Relaxed structures: Zn2HfSnN4

A uniaxial stress strained Zn2HfSnN4 along [010]. Positive strain is tensile. Indices refer to the conventional cell of the ordered crystal (Pc). The atoms and the rest of the lattice relaxed, so that the only stress is the imposed one.

Zn2HfSnN4 (Pc), relaxed in PBE:
{"group": "Pc", "cell": {"a": 5.493, "b": 6.79, "c": 5.934, "beta": 90.2}, "sites": [["Hf", "2a", 0.4973, 0.1267, 0.0903], ["N", "2a", 0.3788, 0.1194, 0.4198], ["N", "2a", 0.3801, 0.3755, 0.9195], ["N", "2a", 0.8744, 0.3714, 0.579], ["N", "2a", 0.8747, 0.1281, 0.0807], ["Sn", "2a", 0.9999, 0.3778, 0.9106], ["Zn", "2a", 0, 0.122, 0.4163], ["Zn", "2a", 0.4968, 0.372, 0.5838]]}

Zn2HfSnN4 (Pc), -0.75% uniaxial strain along [010], relaxed in PBE:
{"group": "Pc", "cell": {"a": 5.503, "b": 6.739, "c": 5.949, "beta": 90.23}, "sites": [["Hf", "2a", 0.4977, 0.1266, 0.0907], ["N", "2a", 0.3781, 0.1195, 0.419], ["N", "2a", 0.3797, 0.3756, 0.9186], ["N", "2a", 0.8741, 0.3712, 0.5799], ["N", "2a", 0.8744, 0.128, 0.0815], ["Sn", "2a", 0.0004, 0.3778, 0.9102], ["Zn", "2a", 0.0003, 0.1219, 0.4159], ["Zn", "2a", 0.4972, 0.3719, 0.5843]]}

Zn2HfSnN4 (Pc), +0.75% uniaxial strain along [010], relaxed in PBE:
{"group": "Pc", "cell": {"a": 5.482, "b": 6.841, "c": 5.918, "beta": 90.16}, "sites": [["Hf", "2a", 0.4968, 0.1267, 0.0899], ["N", "2a", 0.3795, 0.1192, 0.4206], ["N", "2a", 0.3804, 0.3754, 0.9205], ["N", "2a", 0.8748, 0.3716, 0.5781], ["N", "2a", 0.875, 0.1283, 0.08], ["Sn", "2a", 0.9995, 0.3778, 0.911], ["Zn", "2a", 0.4963, 0.3721, 0.5832], ["Zn", "2a", 0.9998, 0.1221, 0.4167]]}

Zn2HfSnN4 (Pc), +1.5% uniaxial strain along [010], relaxed in PBE:
{"group": "Pc", "cell": {"a": 5.47, "b": 6.892, "c": 5.902, "beta": 90.13}, "sites": [["Hf", "2a", 0.4963, 0.1268, 0.0894], ["N", "2a", 0.3801, 0.1191, 0.4215], ["N", "2a", 0.3807, 0.3753, 0.9214], ["N", "2a", 0.8752, 0.3718, 0.5773], ["N", "2a", 0.8753, 0.1284, 0.0792], ["Sn", "2a", 0.999, 0.3778, 0.9114], ["Zn", "2a", 0.4959, 0.3722, 0.5827], ["Zn", "2a", 0.9995, 0.1222, 0.417]]}

Zn2HfSnN4 (Pc), +1.5% uniaxial strain along [010], other dimensions held, relaxed in PBE:
{"group": "Pc", "cell": {"a": 5.493, "b": 6.892, "c": 5.934, "beta": 90.2}, "sites": [["Hf", "2a", 0.4965, 0.1266, 0.0893], ["N", "2a", 0.3803, 0.3748, 0.9213], ["N", "2a", 0.3804, 0.1187, 0.4203], ["N", "2a", 0.8746, 0.1286, 0.0794], ["N", "2a", 0.8753, 0.372, 0.5782], ["Sn", "2a", 0.9992, 0.3777, 0.9116], ["Zn", "2a", 0.496, 0.3722, 0.583], ["Zn", "2a", 0.9997, 0.1223, 0.4169]]}
